Computed properties of Ru3Co2Ag5 (R-3m)

Ru3Co2Ag5 was derived from Ru3Co2Al5 (R-3m; itself made from RuAl by substitution) by replacing Al by Ag.

PBEsol: plane-wave DFT (VASP), gave the structure
MACE-MPA-0: machine-learned potential, relaxed for itself
r2SCAN: meta-GGA DFT (VASP), at the PBEsol geometry
BEEF-vdW: plane-wave DFT (VASP), at the PBEsol geometry

Computing times, on virtual CPUs of a shared AMD EPYC server
Method | k-points | One run
PBEsol (VASP) | 9×9×9 | not given
BEEF-vdW (VASP) | 9×9×9 | not given
r2SCAN (VASP) | 9×9×9 | not given
MACE-MPA-0 | n/a | under 1 s on 1 CPU
PBEsol+DMFT (w2dynamics) | 10×10×10 | 16 min on 16 CPUs
One run is the wall time to compute the 10-atom cell from scratch, at fixed geometry with those k-points, plus any analysis of its bands, orbitals and charges, which differs between methods. DMFT's k-points and times are for primitive cells, which can have fewer atoms, and one run covers its bands and all the iterations of its loop.

A machine-learned potential finds that this structure, once disturbed, distorts and gains at least 281 meV per atom. BEEF-vdW is a GGA with nonlocal correlation for dispersion forces, fitted with surface chemistry in mind. The density of states is a broadened average over interpolated bands, and can be 20% or more from the value at the Fermi level itself. The spins were started parallel, and another order may lie lower.

The crystal is trigonal (R-3m). Its primitive cell in extended XYZ format, in Å:
10
Lattice="-4.344 0 0 2.172 -3.762 0 2.172 1.254 8.9729" pbc="T T T"
Ag -2.172 -1.254 1.88
Ag 0 -2.508 3.503
Ag 0 0 5.47
Ag 2.172 -1.254 7.093
Ag 0 0 0
Co 0 0 2.784
Co 0 -2.508 6.189
Ru 2.172 -1.254 4.486
Ru 0 0 8.202
Ru 0 -2.508 0.771

Formation energy (eV/atom): PBEsol gives 0.790, MACE-MPA-0 gives 0.758
Spin moment per atom (μB): PBEsol gives 0.55, r2SCAN gives 0.93, BEEF-vdW gives 0.81
Volume per atom (Å³): PBEsol gives 14.66, MACE-MPA-0 gives 15.74
Density of states at E_F (states/eV per atom): PBEsol gives 1.39, r2SCAN gives 0.71, BEEF-vdW gives 1.23

It has no band gap in PBEsol, and the states at the Fermi level are mainly Ru d and Co d. Dynamical mean-field theory (PBEsol+DMFT in w2dynamics; U = 7.3 eV and J = 0.88 eV on Co d; U = 4.7 eV and J = 0.62 eV on Ru d) describes the paramagnet at 600 K. Such results depend on U and J. The paramagnet is a metal whose quasiparticles are damped, so its mass enhancement is rough. It has a mass enhancement of 2.7 and unscreened d moments of up to 1.6 μB.

At 0 K, MACE-MPA-0 finds almost no stiffness against one strain. In PBEsol it is unstable against its elements.